Relaxed structures: NbWAl6

One point defect at a time was put into NbWAl6: Al vacancy (next to 8 Al, 2 Nb and 2 W); Nb-on-Al antisite (next to 8 Al, 2 Nb and 2 W); Nb vacancy. The perfect cell has 32 atoms. Its lattice was held, and the atoms relaxed.

A neutral Al vacancy (next to 8 Al, 2 Nb and 2 W) in NbWAl6 (P4/mmm), 32-atom cell, relaxed in r2SCAN:
{"group": "Imm2", "cell": {"a": 7.64, "b": 7.64, "c": 16.789}, "sites": [["Al", "2a", 0, 0, 0.1271], ["Al", "2a", 0, 0, 0.6253], ["Al", "2a", 0, 0, 0.8738], ["Al", "2b", 0, 0.5, 0.1266], ["Al", "2b", 0, 0.5, 0.3737], ["Al", "2b", 0, 0.5, 0.6258], ["Al", "2b", 0, 0.5, 0.8731], ["Al", "4c", 0.2428, 0, 0.4972], ["Al", "4c", 0.2482, 0, 0.9988], ["Al", "4d", 0, 0.2397, 0.2552], ["Al", "4d", 0, 0.2468, 0.7515], ["Al", "8e", 0.2387, 0.2367, 0.3737], ["Al", "8e", 0.25, 0.2499, 0.6261], ["Nb", "4d", 0, 0.2518, 0.9997], ["Nb", "4d", 0, 0.2549, 0.5022], ["W", "4c", 0.2419, 0.5, 0.7472], ["W", "4c", 0.2482, 0.5, 0.2495]]}

A neutral Al vacancy (next to 8 Al, 2 Nb and 2 W) in NbWAl6 (P4/mmm), 32-atom cell, relaxed in PBEsol:
{"group": "Imm2", "cell": {"a": 7.628, "b": 7.628, "c": 16.78}, "sites": [["Al", "2a", 0, 0, 0.1269], ["Al", "2a", 0, 0, 0.6255], ["Al", "2a", 0, 0, 0.8738], ["Al", "2b", 0, 0.5, 0.1265], ["Al", "2b", 0, 0.5, 0.3738], ["Al", "2b", 0, 0.5, 0.6257], ["Al", "2b", 0, 0.5, 0.8733], ["Al", "4c", 0.2423, 0, 0.4971], ["Al", "4c", 0.248, 0, 0.9985], ["Al", "4d", 0, 0.2387, 0.255], ["Al", "4d", 0, 0.2462, 0.7518], ["Al", "8e", 0.2375, 0.2356, 0.3738], ["Al", "8e", 0.25, 0.2501, 0.1261], ["Nb", "4d", 0, 0.2521, 0.9996], ["Nb", "4d", 0, 0.2551, 0.5023], ["W", "4c", 0.2412, 0.5, 0.7471], ["W", "4c", 0.2472, 0.5, 0.2496]]}

A neutral Nb-on-Al antisite (next to 8 Al, 2 Nb and 2 W) in NbWAl6 (P4/mmm), 32-atom cell, relaxed in r2SCAN:
32
Lattice="0 7.6398 0 -7.6398 0 0 3.8199 3.8199 8.3945" pbc="T T T"
Al -5.75 1.91 0.018
Al -1.89 1.91 0.018
W 0 3.956 0.015
W 0 7.503 0.015
Nb 0 1.91 1.946
Al -3.82 1.91 2.024
Al -5.708 3.839 2.066
Al -1.932 3.839 2.066
Al -3.82 5.73 2.1
Al 0 5.73 2.113
Al -5.708 7.62 2.066
Al -1.932 7.62 2.066
Al 0 3.802 4.129
Al 0 7.658 4.129
Nb -5.711 1.91 4.193
Nb -1.928 1.91 4.193
Al -3.82 3.831 4.221
Nb -1.923 5.73 4.237
Nb 1.923 5.73 4.237
Al -3.82 7.629 4.221
Al -1.909 3.815 6.341
Al 1.909 3.815 6.341
Al 0 5.73 6.34
Al -1.909 7.645 6.341
Al 1.909 7.645 6.341
Al -3.82 9.55 6.321
Al 0 9.55 6.296
Al -3.82 5.73 6.402
W 0 7.683 8.388
Al -1.878 9.55 8.372
Al 1.878 9.55 8.372
W 0 11.416 8.388

A neutral Nb-on-Al antisite (next to 8 Al, 2 Nb and 2 W) in NbWAl6 (P4/mmm), 32-atom cell, relaxed in PBEsol:
32
Lattice="0 7.628 0 -7.628 0 0 3.814 3.814 8.3898" pbc="T T T"
Al -5.73 1.907 0.015
Al -1.898 1.907 0.015
W 0 3.942 0.026
W 0 7.5 0.026
Nb 0 1.907 1.923
Al -3.814 1.907 2.022
Al -5.701 3.828 2.068
Al -1.927 3.828 2.068
Al -3.814 5.721 2.101
Al 0 5.721 2.117
Al -5.701 7.614 2.068
Al -1.927 7.614 2.068
Al 0 3.788 4.118
Al 0 7.654 4.118
Nb -5.702 1.907 4.191
Nb -1.926 1.907 4.191
Al -3.814 3.825 4.217
Nb -1.918 5.721 4.235
Nb 1.918 5.721 4.235
Al -3.814 7.617 4.217
Al -1.904 3.809 6.336
Al 1.904 3.809 6.336
Al 0 5.721 6.333
Al -1.904 7.633 6.336
Al 1.904 7.633 6.336
Al -3.814 9.535 6.319
Al 0 9.535 6.29
Al -3.814 5.721 6.395
W 0 7.681 8.383
Al -1.879 9.535 8.376
Al 1.879 9.535 8.376
W 0 11.389 8.383

A neutral Nb vacancy in NbWAl6 (P4/mmm), 32-atom cell, relaxed in r2SCAN:
{"group": "I4/mmm", "cell": {"a": 7.64, "c": 16.789}, "sites": [["Al", "4d", 0, 0.5, 0.25], ["Al", "4e", 0, 0, 0.2535], ["Al", "8h", 0.2375, 0.2375, 0.5], ["Al", "16n", 0, 0.2486, 0.1257], ["Al", "16n", 0, 0.2503, 0.3733], ["Nb", "2a", 0, 0, 0], ["Nb", "4c", 0, 0.5, 0], ["W", "8f", 0.25, 0.25, 0.25]]}
